BaCaMn2Bi4 (P4mm)

The starting structure is that of CaMnBi2 (P4/nmm), with half of the Ca replaced by Ba in one ordered arrangement.

How was it computed?
VASP relaxed the cell in PBEsol, with PBE PAW potentials (Ca_sv, Mn_pv, Ba_sv_GW, Bi_d), a 520 eV cutoff, Gaussian smearing of 0.1 eV. That geometry also served for r2SCAN (VASP). A copy was also relaxed with the machine-learned potential SevenNet-l3i5.

Computing times, on virtual CPUs of a shared server
Method | k-points | One run
PBEsol (VASP) | 8×8×3 | 3.1 min on 6 CPUs
r2SCAN (VASP) | 8×8×3 | 6.7 min on 4 CPUs
SevenNet-l3i5 | n/a | under 1 s on 1 CPU
One run is the wall time to compute the 8-atom cell from scratch, at fixed geometry with those k-points, plus any analysis of its bands, orbitals and charges, which differs between methods.

The density of states is a broadened average over interpolated bands, and can be 20% or more from the value at the Fermi level itself. The formation energy's elemental references include antiferromagnetic fcc Mn. Bulk BaCaMn2Bi4 was computed with parallel spins. At its relaxed geometry under PBEsol, one antiparallel start ends about 270 meV per magnetic atom lower, so the moment, gap and stability given are not the ground state's.

What does the calculation predict?
Property | Method and value
Formation energy (eV/atom) | PBEsol gives −0.257, SevenNet-l3i5 gives −0.295
Spin moment per atom (μB) | PBEsol gives 0.96, r2SCAN gives 1.09
Volume per atom (Å³) | PBEsol gives 28.41, SevenNet-l3i5 gives 30.01
Density of states at E_F (states/eV per atom) | PBEsol gives 0.67, r2SCAN gives 0.49

It has no band gap in PBEsol, and the states at the Fermi level are mainly Mn d. With 10×10×4 k-points in place of 8×8×3, PBEsol gives a density of states at E_F of 0.74 states/eV per atom.

What is known of its stability?
At 0 K, SevenNet-l3i5 finds it unstable, with imaginary vibration at the zone centre (down to 25i cm⁻¹).

Where are the atoms?
The crystal is tetragonal (P4mm). Its primitive cell in POSCAR format:
BaCaMn2Bi4
1.0
0 0 4.5465
-4.5465 0 0
0 -10.9958 0
Ca Mn Ba Bi
1 2 1 4
Direct
0 0 0.7523
0 0.5 0.9848
0.5 0 0.9848
0.5 0.5 0.2638
0 0.5 0.5231
0.5 0 0.5231
0 0 0.1286
0.5 0.5 0.8395